Relaxed structures: PdNiIn2

In PdNiIn2, every Ni atom was replaced by Li, Rh or Au. Each began in the structure of PdNiIn2, and the atoms and the lattice relaxed within its symmetry.

PdNiIn2 (Fm-3m), relaxed in SCAN (VASP):
{"group": "Fm-3m", "cell": {"a": 6.372}, "sites": [["In", "8c", 0.25, 0.25, 0.25], ["Ni", "4a", 0, 0, 0], ["Pd", "4b", 0, 0, 0.5]]}

PdNiIn2 (Fm-3m), relaxed in OFR2 (VASP):
{"group": "Fm-3m", "cell": {"a": 6.368}, "sites": [["In", "8c", 0.25, 0.25, 0.25], ["Ni", "4a", 0, 0, 0], ["Pd", "4b", 0, 0, 0.5]]}

PdLiIn2 (Fm-3m), relaxed in r2SCAN (our DFT code):
{"group": "Fm-3m", "cell": {"a": 6.554}, "sites": [["In", "8c", 0.25, 0.25, 0.25], ["Li", "4a", 0, 0, 0], ["Pd", "4b", 0, 0, 0.5]]}

PdLiIn2 (Fm-3m), relaxed in SCAN (VASP):
{"group": "Fm-3m", "cell": {"a": 6.5}, "sites": [["In", "8c", 0.25, 0.25, 0.25], ["Li", "4a", 0, 0, 0], ["Pd", "4b", 0, 0, 0.5]]}

PdLiIn2 (Fm-3m), relaxed in OFR2 (VASP):
{"group": "Fm-3m", "cell": {"a": 6.516}, "sites": [["In", "8c", 0.25, 0.25, 0.25], ["Li", "4a", 0, 0, 0], ["Pd", "4b", 0, 0, 0.5]]}

PdRhIn2 (Fm-3m), relaxed in SCAN (VASP):
{"group": "Fm-3m", "cell": {"a": 6.448}, "sites": [["In", "8c", 0.25, 0.25, 0.25], ["Pd", "4b", 0, 0, 0.5], ["Rh", "4a", 0, 0, 0]]}

PdRhIn2 (Fm-3m), relaxed in OFR2 (VASP):
{"group": "Fm-3m", "cell": {"a": 6.445}, "sites": [["In", "8c", 0.25, 0.25, 0.25], ["Pd", "4b", 0, 0, 0.5], ["Rh", "4a", 0, 0, 0]]}

PdAuIn2 (Fm-3m), relaxed in SCAN (VASP):
{"group": "Fm-3m", "cell": {"a": 6.641}, "sites": [["Au", "4a", 0, 0, 0], ["In", "8c", 0.25, 0.25, 0.25], ["Pd", "4b", 0, 0, 0.5]]}

PdAuIn2 (Fm-3m), relaxed in OFR2 (VASP):
{"group": "Fm-3m", "cell": {"a": 6.646}, "sites": [["Au", "4a", 0, 0, 0], ["In", "8c", 0.25, 0.25, 0.25], ["Pd", "4b", 0, 0, 0.5]]}

PdRhIn2 (Fm-3m), held on the lattice of PdNiIn2, relaxed in r2SCAN (our DFT code):
{"group": "Fm-3m", "cell": {"a": 6.398}, "sites": [["In", "8c", 0.25, 0.25, 0.25], ["Pd", "4b", 0, 0, 0.5], ["Rh", "4a", 0, 0, 0]]}

PdRhIn2 (Fm-3m), held on the lattice of PdNiIn2, relaxed in PBEsol (our DFT code):
{"group": "Fm-3m", "cell": {"a": 6.364}, "sites": [["In", "8c", 0.25, 0.25, 0.25], ["Pd", "4b", 0, 0, 0.5], ["Rh", "4a", 0, 0, 0]]}

PdRhIn2 (Fm-3m), held on the lattice of PdNiIn2, relaxed in LDA (GPAW):
{"group": "Fm-3m", "cell": {"a": 6.289}, "sites": [["In", "8c", 0.25, 0.25, 0.25], ["Pd", "4b", 0, 0, 0.5], ["Rh", "4a", 0, 0, 0]]}

PdRhIn2 (Fm-3m), held on the lattice of PdNiIn2, relaxed in SCAN (VASP):
{"group": "Fm-3m", "cell": {"a": 6.372}, "sites": [["In", "8c", 0.25, 0.25, 0.25], ["Pd", "4b", 0, 0, 0.5], ["Rh", "4a", 0, 0, 0]]}

PdRhIn2 (Fm-3m), held on the lattice of PdNiIn2, relaxed in OFR2 (VASP):
{"group": "Fm-3m", "cell": {"a": 6.368}, "sites": [["In", "8c", 0.25, 0.25, 0.25], ["Pd", "4b", 0, 0, 0.5], ["Rh", "4a", 0, 0, 0]]}
